Relaxed structures: TiWAl6

In TiWAl6, one Ti atom in 6 was replaced by Zr or Hf. All runs used one cell of 48 atoms, in which the atoms and the lattice relaxed.

Zr substituting for Ti in TiWAl6 (C2/m), 1 in 6, relaxed in r2SCAN (VASP):
{"group": "C2/m", "cell": {"a": 14.237, "b": 11.38, "c": 9.236, "beta": 102.03}, "sites": [["Al", "4i", 0.0631, 0.5, 0.8142], ["Al", "4i", 0.0634, 0, 0.3175], ["Al", "4i", 0.1232, 0, 0.6284], ["Al", "4i", 0.1235, 0.5, 0.1284], ["Al", "4i", 0.1875, 0.5, 0.44], ["Al", "4i", 0.1887, 0, 0.9377], ["Al", "8j", 0.0628, 0.3342, 0.3152], ["Al", "8j", 0.0636, 0.1688, 0.8116], ["Al", "8j", 0.1242, 0.3339, 0.6278], ["Al", "8j", 0.1257, 0.1697, 0.1302], ["Al", "8j", 0.187, 0.167, 0.4396], ["Al", "8j", 0.1872, 0.3337, 0.9392], ["Ti", "2d", 0, 0.5, 0.5], ["Ti", "4g", 0, 0.3335, 0], ["Ti", "4h", 0, 0.1677, 0.5], ["W", "4i", 0.2495, 0, 0.2494], ["W", "8j", 0.25, 0.334, 0.251], ["Zr", "2a", 0, 0, 0]]}

Zr substituting for Ti in TiWAl6 (C2/m), 1 in 6, relaxed in PBEsol (VASP):
{"group": "C2/m", "cell": {"a": 14.231, "b": 11.364, "c": 9.241, "beta": 102.11}, "sites": [["Al", "4i", 0.063, 0.5, 0.8142], ["Al", "4i", 0.0633, 0, 0.3173], ["Al", "4i", 0.1232, 0, 0.6275], ["Al", "4i", 0.1235, 0.5, 0.1278], ["Al", "4i", 0.1875, 0.5, 0.4399], ["Al", "4i", 0.1886, 0, 0.9376], ["Al", "8j", 0.0627, 0.3342, 0.3152], ["Al", "8j", 0.0635, 0.1687, 0.8117], ["Al", "8j", 0.1243, 0.3339, 0.6271], ["Al", "8j", 0.1258, 0.1698, 0.1294], ["Al", "8j", 0.187, 0.167, 0.4396], ["Al", "8j", 0.1872, 0.3337, 0.9392], ["Ti", "2d", 0, 0.5, 0.5], ["Ti", "4g", 0, 0.3335, 0], ["Ti", "4h", 0, 0.1676, 0.5], ["W", "4i", 0.2495, 0, 0.2494], ["W", "8j", 0.25, 0.1659, 0.749], ["Zr", "2a", 0, 0, 0]]}

Hf substituting for Ti in TiWAl6 (C2/m), 1 in 6, relaxed in r2SCAN (VASP):
{"group": "C2/m", "cell": {"a": 14.23, "b": 11.374, "c": 9.228, "beta": 101.98}, "sites": [["Al", "4i", 0.063, 0.5, 0.8142], ["Al", "4i", 0.0633, 0, 0.3165], ["Al", "4i", 0.1234, 0, 0.6278], ["Al", "4i", 0.1236, 0.5, 0.1283], ["Al", "4i", 0.1874, 0.5, 0.4398], ["Al", "4i", 0.1883, 0, 0.9381], ["Al", "8j", 0.0628, 0.334, 0.3151], ["Al", "8j", 0.0633, 0.1683, 0.8122], ["Al", "8j", 0.1241, 0.3338, 0.6277], ["Al", "8j", 0.1256, 0.1694, 0.1301], ["Al", "8j", 0.1871, 0.1669, 0.4396], ["Al", "8j", 0.1872, 0.3337, 0.9391], ["Hf", "2a", 0, 0, 0], ["Ti", "2d", 0, 0.5, 0.5], ["Ti", "4g", 0, 0.3334, 0], ["Ti", "4h", 0, 0.1674, 0.5], ["W", "4i", 0.2498, 0, 0.2497], ["W", "8j", 0.2499, 0.1661, 0.7492]]}

Hf substituting for Ti in TiWAl6 (C2/m), 1 in 6, relaxed in PBEsol (VASP):
{"group": "C2/m", "cell": {"a": 14.223, "b": 11.361, "c": 9.232, "beta": 102.07}, "sites": [["Al", "4i", 0.0629, 0.5, 0.8141], ["Al", "4i", 0.0633, 0, 0.3164], ["Al", "4i", 0.1234, 0, 0.6271], ["Al", "4i", 0.1236, 0.5, 0.1277], ["Al", "4i", 0.1874, 0.5, 0.4398], ["Al", "4i", 0.1883, 0, 0.938], ["Al", "8j", 0.0627, 0.334, 0.3151], ["Al", "8j", 0.0633, 0.1683, 0.8122], ["Al", "8j", 0.1241, 0.3338, 0.6271], ["Al", "8j", 0.1258, 0.1695, 0.1295], ["Al", "8j", 0.187, 0.1669, 0.4395], ["Al", "8j", 0.1872, 0.3337, 0.9391], ["Hf", "2a", 0, 0, 0], ["Ti", "2d", 0, 0.5, 0.5], ["Ti", "4g", 0, 0.3334, 0], ["Ti", "4h", 0, 0.1674, 0.5], ["W", "4i", 0.2498, 0, 0.2497], ["W", "8j", 0.2499, 0.1659, 0.7492]]}
